Relaxed structures from a DFT study of Sb on S's site in CdS (P63mc)

They can include metastable forms and reference structures, such as a clean host or a free molecule. Learned potentials proposed many of the starting structures, and made any amorphous part.

A periodic cell (Cd24S23Sb, charge +1), relaxed in DD-RSH-CAM:
48
Lattice="8.2872 0 -6.7361 -4.1436 7.1769 -6.7361 4.1436 7.1769 6.7361" pbc="T T T"
Cd 4.076 4.926 -10.135
S 4.139 4.767 -7.616
S 6.259 8.319 -7.467
S 2.129 8.402 -7.542
Cd 2.084 5.98 -6.805
Cd 6.213 5.907 -6.733
Cd 0.024 9.516 -6.673
Cd 6.249 13.155 -6.703
Cd 4.196 9.508 -6.636
Sb 8.789 2.743 -4.364
S 4.147 2.448 -4.267
S -2.1 5.969 -4.3
S 2.093 6.04 -4.272
S 6.044 6.093 -4.2
S 0.218 9.438 -4.162
S 8.239 9.685 -4.228
S 6.221 13.433 -4.179
S 4.196 9.686 -4.112
Cd 0.02 4.845 -3.584
Cd 2.132 1.196 -3.412
Cd 4.138 12.12 -3.416
Cd 6.233 1.492 -3.283
Cd 4.035 4.788 -3.343
Cd 6.23 8.457 -3.33
Cd 10.368 8.884 -3.342
Cd -0.104 11.777 -3.346
Cd -1.782 8.225 -3.236
Cd 2.261 8.335 -3.232
Cd 7.724 4.931 -2.873
S -0.099 4.792 -1.067
S 2.141 1.196 -0.915
S 10.34 8.319 -0.947
S 4.143 11.976 -0.872
S 4.113 4.728 -0.807
S 6.236 8.335 -0.815
S -0.032 11.929 -0.831
S 2.105 8.228 -0.694
S 8.216 4.808 -0.497
Cd -0.002 2.4 -0.302
Cd 4.161 9.58 -0.101
Cd 8.306 9.565 -0.058
Cd 2.051 13.177 -0.099
Cd 1.948 5.776 -0.027
Cd 0.05 9.537 -0.026
Cd 6.063 6.011 0.146
S 1.656 4.992 2.441
S 4.223 9.58 2.443
S 6.047 5.969 2.642

A periodic cell (Cd24S23Sb, charge +2, net moment 3 μB), relaxed in DD-RSH-CAM:
48
Lattice="8.2872 0 -6.7361 -4.1436 7.1769 -6.7361 4.1436 7.1769 6.7361" pbc="T T T"
Cd 4.167 4.765 -10.074
Cd 1.675 8.146 -9.949
S 4.148 4.788 -7.562
S 2.075 8.36 -7.526
S 6.232 8.384 -7.529
Cd 2.08 5.946 -6.713
Cd 6.194 5.974 -6.741
Cd 4.146 9.574 -6.742
Cd 6.244 13.143 -6.737
Sb 8.306 2.399 -4.254
S 4.136 2.441 -4.241
S -2.071 5.955 -4.232
S 2.088 6.01 -4.192
S 6.187 6.017 -4.217
S 0.065 9.622 -4.215
S 4.157 9.588 -4.233
S 8.288 9.571 -4.191
S 6.242 13.116 -4.213
Cd 0.037 4.79 -3.427
Cd 2.132 8.39 -3.363
Cd 6.201 8.423 -3.364
Cd 4.146 11.937 -3.357
Cd 4.136 4.813 -3.345
Cd 0.056 11.995 -3.333
Cd 8.314 5.294 -3.216
Cd -1.623 8.148 -3.207
S 2.133 1.176 -0.864
S 0.001 4.845 -0.866
S 10.314 8.341 -0.872
S 4.155 4.789 -0.834
S 8.287 4.797 -0.803
S 2.07 8.395 -0.839
S 6.207 8.363 -0.841
S 0.009 11.966 -0.823
S 4.165 11.955 -0.834
Cd 0.003 2.393 -0.589
Cd 2.102 6.01 -0.056
Cd 4.155 2.427 -0.003
Cd 6.194 5.995 0.017
Cd 0.033 9.595 0.026
Cd 4.148 9.566 -0.009
Cd 8.257 9.574 -0.047
Cd 2.094 13.131 -0.04
S 2.147 5.993 2.489
S 6.254 5.986 2.538
S 4.163 9.575 2.543
Cd 2.078 8.395 3.304
Cd 6.227 8.368 3.313
